Relaxed structures: Ge2SeTe

One point defect at a time was put into Ge2SeTe: Te-on-Se antisite (site 2 of 3); Se-on-Te antisite (site 1 of 3). The perfect cell has 36 atoms. Its lattice was held, and the atoms relaxed.

Ge2SeTe (Cm), relaxed in r2SCAN (VASP):
{"group": "Cm", "cell": {"a": 13.735, "b": 4.063, "c": 11.892, "beta": 110.29}, "sites": [["Ge", "2a", 0.004, 0, 0.0071], ["Ge", "2a", 0.0102, 0, 0.5121], ["Ge", "2a", 0.1679, 0.5, 0.8318], ["Ge", "2a", 0.1772, 0.5, 0.3515], ["Ge", "2a", 0.3362, 0, 0.1863], ["Ge", "2a", 0.3439, 0, 0.6648], ["Se", "2a", 0.1428, 0.5, 0.5556], ["Se", "2a", 0.3109, 0, 0.3919], ["Se", "2a", 0.4744, 0.5, 0.7151], ["Te", "2a", 0.1499, 0.5, 0.0596], ["Te", "2a", 0.3139, 0, 0.8875], ["Te", "2a", 0.4846, 0.5, 0.2317]]}

Ge2SeTe (Cm), relaxed in PBEsol (GPAW):
{"group": "Cm", "cell": {"a": 13.508, "b": 4.038, "c": 11.511, "beta": 114.19}, "sites": [["Ge", "2a", 0.0048, 0, 0.5084], ["Ge", "2a", 0.1577, 0.5, 0.8217], ["Ge", "2a", 0.18, 0.5, 0.3486], ["Ge", "2a", 0.3338, 0, 0.6603], ["Ge", "2a", 0.3377, 0, 0.1787], ["Ge", "2a", 0.4993, 0.5, 0.9944], ["Se", "2a", 0.1475, 0.5, 0.5626], ["Se", "2a", 0.3227, 0, 0.3995], ["Se", "2a", 0.4739, 0.5, 0.7244], ["Te", "2a", 0.1532, 0.5, 0.0655], ["Te", "2a", 0.3121, 0, 0.8947], ["Te", "2a", 0.4934, 0.5, 0.2362]]}

A neutral Te-on-Se antisite (site 2 of 3) in Ge2SeTe (Cm), 36-atom cell, relaxed in r2SCAN (VASP):
36
Lattice="6.8673 6.0942 0.0568 -6.8673 6.0942 -0.0568 -4.2162 0 11.1195" pbc="T T T"
Te -4.8 4.06 1.181
Te -4.8 8.128 1.181
Te 2.085 6.094 1.266
Ge -3.046 6.094 1.836
Ge 3.847 4.064 1.883
Ge 3.847 8.124 1.883
Te -7.76 6.094 3.025
Se -0.838 4.099 3.173
Se -0.838 8.089 3.173
Ge 0.792 2.142 3.736
Ge 0.792 10.046 3.736
Ge 0.758 6.094 3.753
Se -3.809 6.094 4.931
Se -3.84 2.037 4.961
Se -3.84 10.151 4.961
Ge -2.169 4.08 5.443
Ge -2.169 8.109 5.443
Ge 4.586 6.094 5.576
Se -6.825 4.064 6.718
Se -6.825 8.124 6.718
Se 0.012 6.094 6.785
Ge -5.159 6.094 7.185
Ge 1.687 4.053 7.263
Ge 1.687 8.136 7.263
Te -3.035 4.06 8.546
Te -9.886 6.094 8.497
Te -3.035 8.128 8.546
Ge -1.179 2.027 9.063
Ge -1.192 6.094 9.065
Ge -1.179 10.161 9.063
Te -6.024 2.027 10.44
Te -6.033 6.094 10.436
Te -6.024 10.162 10.44
Ge -4.248 4.061 11.039
Ge -4.248 8.127 11.039
Ge 2.625 6.094 11.115

A neutral Te-on-Se antisite (site 2 of 3) in Ge2SeTe (Cm), 36-atom cell, relaxed in PBEsol (GPAW):
36
Lattice="6.7521 6.0575 -0.1522 -6.7521 6.0575 0.1522 -4.4795 0 10.6031" pbc="T T T"
Ge 6.727 6.057 -0.12
Ge -0.022 4.037 0.053
Ge -0.022 8.078 0.053
Te 2.053 6.057 1.054
Te -4.711 4.049 1.189
Te -4.711 8.066 1.189
Ge -2.954 2.026 1.922
Ge -2.953 6.057 1.932
Ge -2.954 10.089 1.922
Se -0.882 4.066 2.908
Se -0.882 8.049 2.908
Te -7.643 6.057 3.041
Ge 0.787 2.138 3.568
Ge 0.729 6.057 3.554
Ge 0.787 9.977 3.568
Se -3.933 2.014 4.699
Se -3.933 6.057 4.678
Se -3.933 10.1 4.699
Ge -2.244 4.054 5.221
Ge 4.424 6.057 5.159
Ge -2.244 8.061 5.221
Se -0.302 6.057 6.315
Se -7.038 4.036 6.463
Se -7.038 8.079 6.463
Ge 1.404 4.036 6.823
Ge 1.404 8.079 6.823
Ge -5.343 6.057 6.951
Te -3.335 4.039 8.095
Te -3.335 8.076 8.095
Te -10.081 6.057 8.254
Ge -1.483 2.023 8.656
Ge -1.491 6.057 8.656
Ge -1.483 10.092 8.656
Te -6.267 2.02 9.95
Te -6.259 6.057 9.951
Te -6.267 10.095 9.95

A neutral Se-on-Te antisite (site 1 of 3) in Ge2SeTe (Cm), 36-atom cell, relaxed in r2SCAN (VASP):
36
Lattice="6.8673 6.0942 0.0568 -6.8673 6.0942 -0.0568 -4.2162 0 11.1195" pbc="T T T"
Te -4.788 4.036 1.215
Te -4.788 8.153 1.215
Se 2.147 6.094 1.382
Ge -3.028 6.094 1.841
Ge 3.791 4.159 1.931
Ge 3.791 8.03 1.931
Se -0.833 4.072 3.138
Se -7.731 6.094 3.106
Se -0.833 8.117 3.138
Ge 0.717 2.041 3.73
Ge 0.822 6.094 3.661
Ge 0.717 10.148 3.73
Se -3.838 2.035 4.932
Se -3.813 6.094 4.919
Se -3.838 10.154 4.932
Ge -2.172 4.078 5.409
Ge -2.172 8.11 5.409
Ge 4.663 6.094 5.485
Se -6.83 4.064 6.723
Se -6.83 8.124 6.723
Se 0.009 6.094 6.773
Ge 1.691 4.056 7.249
Ge -5.155 6.094 7.185
Ge 1.691 8.132 7.249
Te -3.039 4.058 8.54
Te -9.895 6.094 8.487
Te -3.039 8.13 8.54
Ge -1.183 2.029 9.064
Ge -1.193 6.094 9.051
Ge -1.183 10.159 9.064
Te -6.041 6.094 10.435
Te -6.02 2.029 10.471
Te -6.02 10.16 10.471
Ge -4.252 4.063 11.062
Ge 2.643 6.094 11.11
Ge -4.252 8.125 11.062

A neutral Se-on-Te antisite (site 1 of 3) in Ge2SeTe (Cm), 36-atom cell, relaxed in PBEsol (GPAW):
36
Lattice="6.7521 6.0575 -0.1522 -6.7521 6.0575 0.1522 -4.4795 0 10.6031" pbc="T T T"
Ge 0.001 4.048 0.076
Ge 0.001 8.067 0.076
Ge -6.75 6.057 0.221
Se 2.08 6.057 1.121
Te -4.684 4.021 1.217
Te -4.684 8.094 1.217
Ge 3.748 4.142 1.772
Ge 3.748 7.973 1.772
Ge -2.928 6.057 1.939
Se -0.894 4.037 2.895
Se -0.894 8.078 2.895
Se -7.647 6.057 3.069
Ge 0.786 6.057 3.449
Ge 0.701 2.03 3.545
Ge 0.701 10.085 3.545
Se -3.96 2.018 4.689
Se -3.944 6.057 4.68
Se -3.96 10.097 4.689
Ge 4.481 6.057 5.072
Ge -2.264 4.044 5.202
Ge -2.264 8.071 5.202
Se -0.3 6.057 6.312
Se -7.043 4.038 6.468
Se -7.043 8.077 6.468
Ge 1.405 4.037 6.813
Ge 1.405 8.078 6.813
Ge -5.344 6.057 6.964
Te -3.321 4.04 8.098
Te -3.321 8.075 8.098
Te -10.083 6.057 8.254
Ge -1.466 6.057 8.65
Ge -1.483 2.018 8.663
Ge -1.483 10.097 8.663
Te -6.236 2.029 9.98
Te -6.249 6.057 9.956
Te -6.236 10.086 9.98
